Relaxed structures: Cd3Zn4SSe6

In Cd3Zn4SSe6, one Zn atom in 12 (site 3 of 4) was replaced by Al, Ga or Sb. All runs used one cell of 42 atoms, in which the atoms and the lattice relaxed.

Cd3Zn4SSe6 (Cm), relaxed in r2SCAN+rVV10:
{"group": "Cm", "cell": {"a": 13.619, "b": 4.069, "c": 12.345, "beta": 95.75}, "sites": [["Cd", "2a", 0.1431, 0, 0.5634], ["Cd", "2a", 0.2257, 0.5, 0.8605], ["Cd", "2a", 0.4941, 0.5, 0.9916], ["S", "2a", 0.3989, 0.5, 0.8039], ["Se", "2a", 0.0291, 0, 0.3794], ["Se", "2a", 0.102, 0.5, 0.6838], ["Se", "2a", 0.1861, 0, 0.9817], ["Se", "2a", 0.2457, 0.5, 0.2585], ["Se", "2a", 0.3319, 0, 0.533], ["Se", "2a", 0.4549, 0, 0.1147], ["Zn", "2a", 0.0681, 0.5, 0.2812], ["Zn", "2a", 0.2838, 0, 0.1582], ["Zn", "2a", 0.3586, 0.5, 0.4276], ["Zn", "2a", 0.4281, 0, 0.7126]]}

Al substituting for Zn (site 3 of 4) in Cd3Zn4SSe6 (Cm), 1 in 12, relaxed in r2SCAN:
42
Lattice="6.8581 6.1644 -0.0041 -6.8581 6.1644 0.0041 -1.2544 0 12.3943" pbc="T T T"
Cd 0.082 4.115 0.117
Cd -6.799 6.164 0.1
Cd 0.082 8.214 0.117
Se -2.568 4.117 0.214
Se 4.274 6.164 0.238
Se -2.568 8.212 0.214
Cd 3.585 4.095 1.711
Cd -3.282 6.164 1.707
Cd 3.585 8.234 1.711
S 1.147 4.098 2.45
S -5.723 6.164 2.429
S 1.147 8.231 2.45
Zn 0.596 2.041 3.52
Zn 0.596 10.288 3.52
Zn 0.635 6.164 3.55
Se -1.813 2.067 3.926
Se -1.793 6.164 3.894
Se -1.813 10.262 3.926
Cd -2.489 4.135 5.39
Cd 4.336 6.164 5.365
Cd -2.489 8.194 5.39
Se -5.154 4.152 5.827
Se 1.722 6.164 5.799
Se -5.154 8.176 5.827
Zn 1.223 4.134 7.131
Al -5.639 6.164 7.112
Zn 1.223 8.195 7.131
Se -1.18 4.112 7.681
Se 5.717 6.164 7.675
Se -1.18 8.217 7.681
Zn -1.817 2.089 8.929
Zn -1.8 6.164 8.891
Zn -1.817 10.24 8.929
Se 2.578 4.126 9.195
Se -4.329 6.164 9.169
Se 2.578 8.203 9.195
Zn -4.959 4.064 10.454
Zn 1.905 6.164 10.461
Zn -4.959 8.265 10.454
Se -0.492 2.059 10.975
Se -0.504 6.164 10.967
Se -0.492 10.27 10.975

Al substituting for Zn (site 3 of 4) in Cd3Zn4SSe6 (Cm), 1 in 12, relaxed in PBEsol:
42
Lattice="6.8091 6.1257 -0.0043 -6.8091 6.1257 0.0043 -1.2457 0 12.3006" pbc="T T T"
Cd 0.08 4.088 0.116
Cd -6.751 6.126 0.103
Cd 0.08 8.163 0.116
Se -2.548 4.091 0.223
Se 4.246 6.126 0.244
Se -2.548 8.16 0.223
Cd 3.557 4.07 1.7
Cd -3.261 6.126 1.696
Cd 3.557 8.181 1.7
S 1.139 4.074 2.423
S -5.682 6.126 2.405
S 1.139 8.177 2.423
Zn 0.595 2.03 3.486
Zn 0.635 6.126 3.516
Zn 0.595 10.222 3.486
Se -1.801 2.055 3.896
Se -1.781 6.126 3.865
Se -1.801 10.196 3.896
Cd -2.468 4.11 5.349
Cd 4.31 6.126 5.321
Cd -2.468 8.142 5.349
Se 1.716 6.126 5.748
Se -5.11 4.111 5.768
Se -5.11 8.141 5.768
Zn 1.217 4.109 7.071
Al -5.595 6.126 7.053
Zn 1.217 8.143 7.071
Se -1.172 4.087 7.623
Se 5.662 6.126 7.619
Se -1.172 8.165 7.623
Zn -1.792 6.126 8.826
Zn -1.808 2.075 8.861
Zn -1.808 10.177 8.861
Se 2.555 4.1 9.129
Se -4.293 6.126 9.117
Se 2.555 8.151 9.129
Zn -4.926 4.04 10.379
Zn 1.889 6.126 10.386
Zn -4.926 8.212 10.379
Se -0.494 2.045 10.9
Se -0.504 6.126 10.893
Se -0.494 10.207 10.9

Al substituting for Zn (site 3 of 4) in Cd3Zn4SSe6 (Cm), 1 in 12, relaxed in r2SCAN+rVV10:
42
Lattice="6.8247 6.1319 -0.0043 -6.8247 6.1319 0.0043 -1.2485 0 12.3369" pbc="T T T"
Cd 0.088 4.093 0.124
Cd -6.763 6.132 0.108
Cd 0.088 8.171 0.124
Se -2.551 4.096 0.207
Se 4.255 6.132 0.231
Se -2.551 8.168 0.207
Cd 3.568 4.072 1.699
Cd -3.267 6.132 1.694
Cd 3.568 8.191 1.699
S 1.145 4.076 2.445
S -5.694 6.132 2.424
S 1.145 8.187 2.445
Zn 0.595 2.03 3.506
Zn 0.633 6.132 3.533
Zn 0.595 10.233 3.506
Se -1.805 2.055 3.906
Se -1.786 6.132 3.872
Se -1.805 10.209 3.906
Cd 4.311 6.132 5.343
Cd -2.479 4.113 5.366
Cd -2.479 8.151 5.366
Se -5.132 4.126 5.798
Se 1.709 6.132 5.772
Se -5.132 8.137 5.798
Zn 1.214 4.112 7.095
Al -5.614 6.132 7.079
Zn 1.214 8.152 7.095
Se -1.177 4.09 7.648
Se 5.684 6.132 7.643
Se -1.177 8.174 7.648
Zn -1.81 2.077 8.891
Zn -1.795 6.132 8.854
Zn -1.81 10.187 8.891
Se 2.565 4.105 9.148
Se -4.306 6.132 9.128
Se 2.565 8.159 9.148
Zn -4.935 4.042 10.4
Zn 1.894 6.132 10.406
Zn -4.935 8.221 10.4
Se -0.488 2.047 10.927
Se -0.501 6.132 10.918
Se -0.488 10.216 10.927

Ga substituting for Zn (site 3 of 4) in Cd3Zn4SSe6 (Cm), 1 in 12, relaxed in r2SCAN:
42
Lattice="6.8602 6.1693 0.0026 -6.8602 6.1693 -0.0026 -1.2427 0 12.3781" pbc="T T T"
Cd 0.067 4.12 0.09
Cd -6.792 6.169 0.099
Cd 0.067 8.219 0.09
Se -2.577 4.107 0.244
Se 4.288 6.169 0.24
Se -2.577 8.231 0.244
Cd 3.592 4.118 1.734
Cd -3.261 6.169 1.722
Cd 3.592 8.22 1.734
S 1.141 4.124 2.411
S -5.706 6.169 2.416
S 1.141 8.215 2.411
Zn 0.632 2.065 3.516
Zn 0.621 6.169 3.544
Zn 0.632 10.273 3.516
Se -1.778 2.046 3.911
Se -1.797 6.169 3.919
Se -1.778 10.293 3.911
Cd -2.473 4.101 5.384
Cd 4.338 6.169 5.382
Cd -2.473 8.238 5.384
Se 1.743 2.11 5.755
Se 1.717 6.169 5.774
Se 1.743 10.228 5.755
Zn 1.224 4.143 7.096
Ga -5.619 6.169 7.077
Zn 1.224 8.196 7.096
Se -1.178 4.114 7.68
Se 5.647 6.169 7.693
Se -1.178 8.225 7.68
Zn -1.843 2.079 8.912
Zn -1.803 6.169 8.9
Zn -1.843 10.259 8.912
Se 2.555 4.113 9.191
Se -4.277 6.169 9.241
Se 2.555 8.226 9.191
Zn 1.929 6.169 10.443
Zn -4.952 4.087 10.457
Zn -4.952 8.252 10.457
Se -0.495 2.055 10.96
Se -0.474 6.169 10.957
Se -0.495 10.284 10.96

Ga substituting for Zn (site 3 of 4) in Cd3Zn4SSe6 (Cm), 1 in 12, relaxed in PBEsol:
42
Lattice="6.8103 6.1294 0.0016 -6.8103 6.1294 -0.0016 -1.2353 0 12.2863" pbc="T T T"
Cd 0.067 4.094 0.095
Cd -6.746 6.129 0.102
Cd 0.067 8.165 0.095
Se -2.556 4.082 0.246
Se 4.256 6.129 0.246
Se -2.556 8.177 0.246
Cd 3.563 4.089 1.72
Cd -3.24 6.129 1.708
Cd 3.563 8.17 1.72
S 1.134 4.095 2.392
S -5.665 6.129 2.394
S 1.134 8.164 2.392
Zn 0.628 2.048 3.482
Zn 0.622 6.129 3.51
Zn 0.628 10.21 3.482
Se -1.769 2.035 3.883
Se -1.784 6.129 3.886
Se -1.769 10.224 3.883
Cd -2.454 4.079 5.342
Cd 4.311 6.129 5.338
Cd -2.454 8.18 5.342
Se 1.733 2.091 5.712
Se 1.711 6.129 5.727
Se 1.733 10.168 5.712
Zn 1.218 4.116 7.043
Ga -5.577 6.129 7.022
Zn 1.218 8.143 7.043
Se -1.17 4.087 7.62
Se 5.608 6.129 7.635
Se -1.17 8.171 7.62
Zn -1.83 2.068 8.847
Zn -1.794 6.129 8.83
Zn -1.83 10.191 8.847
Se 2.535 4.088 9.125
Se 2.535 8.17 9.125
Se -4.254 6.129 9.171
Zn -4.921 4.058 10.38
Zn 1.91 6.129 10.369
Zn -4.921 8.201 10.38
Se -0.497 2.042 10.887
Se -0.479 6.129 10.881
Se -0.497 10.217 10.887

Ga substituting for Zn (site 3 of 4) in Cd3Zn4SSe6 (Cm), 1 in 12, relaxed in r2SCAN+rVV10:
42
Lattice="6.8263 6.1377 0.0029 -6.8263 6.1377 -0.0029 -1.2358 0 12.3185" pbc="T T T"
Cd 0.068 4.099 0.094
Cd -6.757 6.138 0.107
Cd 0.068 8.176 0.094
Se -2.564 4.085 0.237
Se 4.268 6.138 0.234
Se -2.564 8.191 0.237
Cd 3.573 4.098 1.724
Cd -3.243 6.138 1.71
Cd 3.573 8.178 1.724
S 1.135 4.104 2.403
S -5.675 6.138 2.411
S 1.135 8.172 2.403
Zn 0.631 2.055 3.499
Zn 0.618 6.138 3.527
Zn 0.631 10.221 3.499
Se -1.769 2.034 3.89
Se -1.79 6.138 3.898
Se -1.769 10.241 3.89
Cd -2.462 4.078 5.361
Cd 4.315 6.138 5.36
Cd -2.462 8.197 5.361
Se 1.734 2.103 5.727
Se 1.707 6.138 5.745
Se 1.734 10.172 5.727
Ga -5.59 6.138 7.038
Zn 1.217 4.123 7.061
Zn 1.217 8.152 7.061
Se -1.172 4.092 7.646
Se -1.172 8.183 7.646
Se 5.619 6.138 7.66
Zn -1.834 2.068 8.873
Zn -1.795 6.138 8.86
Zn -1.834 10.207 8.873
Se 2.544 4.091 9.143
Se 2.544 8.184 9.143
Se -4.255 6.138 9.194
Zn -4.928 4.066 10.399
Zn 1.922 6.138 10.386
Zn -4.928 8.209 10.399
Se -0.491 2.043 10.911
Se -0.469 6.138 10.905
Se -0.491 10.232 10.911

Ga substituting for Zn (site 3 of 4) in Cd3Zn4SSe6 (Cm), 1 in 12, relaxed in HSE06:
42
Lattice="6.8891 6.203 0.0022 -6.8891 6.203 -0.0022 -1.2486 0 12.42" pbc="T T T"
Cd 0.06 4.141 0.084
Cd -6.832 6.203 0.089
Cd 0.06 8.265 0.084
Se -2.586 4.132 0.265
Se 4.305 6.203 0.264
Se -2.586 8.274 0.265
Cd 3.613 4.138 1.745
Cd -3.272 6.203 1.737
Cd 3.613 8.268 1.745
S 1.153 4.144 2.4
S -5.729 6.203 2.402
S 1.153 8.262 2.4
Zn 0.634 2.074 3.52
Zn 0.628 6.203 3.547
Zn 0.634 10.332 3.52
Se -1.791 2.06 3.931
Se -1.804 6.203 3.936
Se -1.791 10.346 3.931
Cd -2.482 4.127 5.395
Cd 4.365 6.203 5.39
Cd -2.482 8.279 5.395
Se 1.756 2.105 5.779
Se -5.133 4.098 5.777
Se 1.742 6.203 5.787
Zn 1.234 4.165 7.119
Ga -5.643 6.203 7.1
Zn 1.234 8.241 7.119
Se -1.186 4.137 7.695
Se 5.68 6.203 7.706
Se -1.186 8.269 7.695
Zn -1.849 2.092 8.939
Zn -1.815 6.203 8.923
Zn -1.849 10.314 8.939
Se 2.564 4.137 9.232
Se 2.564 8.269 9.232
Se -4.31 6.203 9.266
Zn -4.975 4.107 10.507
Zn 1.93 6.203 10.495
Zn -4.975 8.299 10.507
Se -0.505 2.067 11.006
Se -0.492 6.203 11.002
Se -0.505 10.339 11.006

Sb substituting for Zn (site 3 of 4) in Cd3Zn4SSe6 (Cm), 1 in 12, relaxed in r2SCAN:
42
Lattice="6.8607 6.2012 0.0152 -6.8607 6.2012 -0.0152 -1.2198 0 12.4375" pbc="T T T"
Cd 0.022 4.146 0.053
Cd -6.786 6.201 0.083
Cd 0.022 8.256 0.053
Se -2.614 4.093 0.295
Se 4.292 6.201 0.26
Se -2.614 8.31 0.295
Cd -3.266 6.201 1.723
Cd 3.577 4.176 1.79
Cd 3.577 8.226 1.79
S 1.103 4.173 2.365
S -5.717 6.201 2.411
S 1.103 8.229 2.365
Zn 0.58 2.108 3.45
Zn 0.58 10.294 3.45
Zn 0.605 6.201 3.555
Se -1.793 2.032 3.943
Se -1.807 6.201 3.928
Se -1.793 10.37 3.943
Cd -2.448 4.125 5.413
Cd -2.448 8.277 5.413
Cd 4.372 6.201 5.511
Se 1.757 2.421 5.604
Se 1.757 9.981 5.604
Se 1.714 6.201 5.796
Sb -4.862 6.201 6.916
Zn 1.17 4.237 7.167
Zn 1.17 8.165 7.167
Se 5.722 6.201 7.742
Se -1.214 4.134 7.751
Se -1.214 8.268 7.751
Zn -1.839 2.013 8.913
Zn -1.839 10.39 8.913
Zn -1.778 6.201 9.004
Se 2.545 4.135 9.243
Se 2.545 8.267 9.243
Se -4.176 6.201 9.595
Zn 1.972 6.201 10.509
Zn -4.975 4.043 10.571
Zn -4.975 8.36 10.571
Se -0.521 2.069 11.011
Se -0.425 6.201 11.033
Se -0.521 10.334 11.011

Sb substituting for Zn (site 3 of 4) in Cd3Zn4SSe6 (Cm), 1 in 12, relaxed in PBEsol:
42
Lattice="6.7993 6.1619 0.0181 -6.7993 6.1619 -0.0181 -1.2036 0 12.3525" pbc="T T T"
Cd 0.024 4.123 0.057
Cd -6.721 6.162 0.078
Cd 0.024 8.201 0.057
Se -2.588 4.066 0.297
Se 4.255 6.162 0.266
Se -2.588 8.258 0.297
Cd -3.236 6.162 1.71
Cd 3.543 4.151 1.78
Cd 3.543 8.173 1.78
S 1.092 4.146 2.35
S -5.668 6.162 2.386
S 1.092 8.178 2.35
Zn 0.572 2.091 3.413
Zn 0.572 10.233 3.413
Zn 0.605 6.162 3.53
Se -1.787 2.025 3.921
Se -1.799 6.162 3.908
Se -1.787 10.299 3.921
Cd -2.442 4.103 5.377
Cd -2.442 8.221 5.377
Cd 4.358 6.162 5.476
Se 1.727 2.406 5.567
Se 1.727 9.918 5.567
Se 1.721 6.162 5.752
Sb -4.84 6.162 6.879
Zn 1.162 4.22 7.12
Zn 1.162 8.104 7.12
Se -1.209 4.114 7.694
Se 5.744 6.162 7.677
Se -1.209 8.21 7.694
Zn -1.801 2 8.844
Zn -1.801 10.324 8.844
Zn -1.77 6.162 8.945
Se 2.537 4.118 9.174
Se 2.537 8.206 9.174
Se -4.146 6.162 9.546
Zn 1.963 6.162 10.439
Zn -4.923 4.003 10.499
Zn -4.923 8.321 10.499
Se -0.515 2.059 10.94
Se -0.515 10.265 10.94
Se -0.419 6.162 10.96

Sb substituting for Zn (site 3 of 4) in Cd3Zn4SSe6 (Cm), 1 in 12, relaxed in r2SCAN+rVV10:
42
Lattice="6.8231 6.1671 0.0166 -6.8231 6.1671 -0.0166 -1.2105 0 12.3822" pbc="T T T"
Cd 0.018 4.125 0.055
Cd -6.741 6.167 0.087
Cd 0.018 8.209 0.055
Se -2.604 4.065 0.29
Se 4.273 6.167 0.255
Se -2.604 8.269 0.29
Cd -3.245 6.167 1.708
Cd 3.553 4.158 1.785
Cd 3.553 8.176 1.785
S 1.091 4.151 2.358
S -5.683 6.167 2.405
S 1.091 8.184 2.358
Zn 0.573 2.094 3.431
Zn 0.573 10.24 3.431
Zn 0.604 6.167 3.541
Se -1.789 2.019 3.927
Se -1.8 6.167 3.907
Se -1.789 10.316 3.927
Cd -2.439 4.103 5.391
Cd -2.439 8.231 5.391
Cd 4.353 6.167 5.502
Se 1.737 2.41 5.579
Se 1.737 9.924 5.579
Se 1.706 6.167 5.771
Sb -4.802 6.167 6.88
Zn 1.161 4.216 7.139
Zn 1.161 8.118 7.139
Se -1.21 4.112 7.721
Se 5.732 6.167 7.704
Se -1.21 8.222 7.721
Zn -1.819 1.995 8.869
Zn -1.819 10.339 8.869
Zn -1.771 6.167 8.972
Se 2.539 4.115 9.195
Se 2.539 8.219 9.195
Se -4.156 6.167 9.561
Zn -4.948 4.013 10.517
Zn 1.97 6.167 10.457
Zn -4.948 8.321 10.517
Se -0.518 2.058 10.962
Se -0.415 6.167 10.986
Se -0.518 10.276 10.962

Sb substituting for Zn (site 3 of 4) in Cd3Zn4SSe6 (Cm), 1 in 12, relaxed in HSE06:
42
Lattice="6.8886 6.2333 0.0147 -6.8886 6.2333 -0.0147 -1.2258 0 12.4735" pbc="T T T"
Cd 0.02 4.168 0.05
Cd -6.826 6.233 0.072
Cd 0.02 8.298 0.05
Se -2.618 4.12 0.313
Se 4.306 6.233 0.282
Se -2.618 8.346 0.313
Cd -3.278 6.233 1.737
Cd 3.599 4.19 1.798
Cd 3.599 8.276 1.798
S 1.118 4.192 2.358
S -5.739 6.233 2.397
S 1.118 8.275 2.358
Zn 0.586 2.118 3.459
Zn 0.586 10.349 3.459
Zn 0.611 6.233 3.557
Se -1.816 6.233 3.945
Se -1.801 2.046 3.959
Se -1.801 10.42 3.959
Cd -2.455 4.148 5.421
Cd -2.455 8.318 5.421
Cd 4.396 6.233 5.514
Se 1.779 2.418 5.623
Se 1.779 10.048 5.623
Se 1.735 6.233 5.808
Sb -4.905 6.233 6.945
Zn 1.18 4.256 7.182
Zn 1.18 8.21 7.182
Se -1.221 4.155 7.761
Se 5.737 6.233 7.755
Se -1.221 8.312 7.761
Zn -1.851 2.024 8.937
Zn -1.851 10.442 8.937
Zn -1.793 6.233 9.016
Se 2.548 4.157 9.281
Se 2.548 8.309 9.281
Se -4.202 6.233 9.613
Zn -4.998 4.068 10.615
Zn 1.969 6.233 10.555
Zn -4.998 8.399 10.615
Se -0.532 2.08 11.052
Se -0.445 6.233 11.07
Se -0.532 10.386 11.052
